Crystal record: Ca2OsO4 (Cmce)

Ca2OsO4 was modelled from Ca2RuO4 (Cmce) by replacing Ru by Os.

Method
r2SCAN: meta-GGA DFT (VASP), gave the structure
PBEsol: plane-wave DFT (Quantum ESPRESSO), relaxed for itself
MACE-MPA-0: machine-learned potential, relaxed for itself

Computing times, on virtual CPUs of a shared Intel Xeon server
Method | k-points | One run
r2SCAN (VASP) | 7×7×6 | not given
PBEsol (Quantum ESPRESSO) | 7×7×6 | 3.6 min on 16 CPUs
rSCAN (VASP) | 7×7×6 | not given
MACE-MPA-0 | n/a | under 1 s on 1 CPU
One run is the wall time to compute the 14-atom cell from scratch, at fixed geometry with those k-points, plus any analysis of its bands, orbitals and charges, which differs between methods.

A machine-learned potential finds that this structure, once disturbed, distorts and gains at least 10 meV per atom. r2SCAN tends to overstate a metal's moments. r2SCAN often misses the gap of magnetic compounds like this one. The density of states is a broadened average over interpolated bands, and can be 20% or more from the value at the Fermi level itself. Bulk Ca2OsO4 was computed with parallel spins. At its relaxed geometry under PBEsol, one antiparallel start ends about 20 meV per magnetic atom higher, and no other order was tried. That test may not hold for r2SCAN, which finds much larger moments.

Structure
The crystal is orthorhombic (Cmce). Its primitive cell in POSCAR format:
Ca2OsO4
1.0
2.6732 6.2594 0
-2.6732 6.2594 0
0 0 5.3457
O Ca Os
8 4 2
Direct
0.3342 0.3342 0.5
0.1658 0.1658 0
0.6658 0.6658 0.5
0.8342 0.8342 0
0.181 0.819 0.6811
0.319 0.681 0.1811
0.819 0.181 0.3189
0.681 0.319 0.8189
0.6532 0.6532 0
0.8468 0.8468 0.5
0.1532 0.1532 0.5
0.3468 0.3468 0
0 0 0
0.5 0.5 0.5

Properties
Method | Formation energy (eV/atom) | Spin moment per atom (μB) | Volume per atom (Å³) | Density of states within 0.4 eV of E_F (states/eV per atom)
r2SCAN | −2.289 | 0.29 | 12.78 | 0.25
PBEsol | n/a | 0.11 | n/a | 0.42
MACE-MPA-0 | −2.206 | n/a | 12.82 | n/a

It has no band gap in r2SCAN, and the states at the Fermi level are mainly Os d and O p.

Stability
At 0 K, MACE-MPA-0 finds it unstable, with imaginary vibration at the zone centre (down to 111i cm⁻¹).